Relaxed structures: ZrTiGe2

In ZrTiGe2, every Ti atom was replaced by Nb or W. Each began in the structure of ZrTiGe2, and the atoms and the lattice relaxed within its symmetry.

ZrNbGe2 (Immm), unstable to distortion according to a learned potential, relaxed in PBEsol (VASP):
{"group": "Immm", "cell": {"a": 3.772, "b": 4.859, "c": 7.644}, "sites": [["Ge", "4j", 0, 0.5, 0.2466], ["Nb", "2c", 0, 0, 0.5], ["Zr", "2a", 0, 0, 0]]}

ZrWGe2 (Pmmn), held on the lattice of ZrTiGe2, relaxed in PBEsol (VASP):
{"group": "Pmmn", "origin": 2, "cell": {"a": 3.786, "b": 7.464, "c": 4.872}, "sites": [["Ge", "4e", 0.25, 0.0059, 0.7182], ["W", "2b", 0.25, 0.75, 0.2992], ["Zr", "2a", 0.25, 0.25, 0.1959]]}
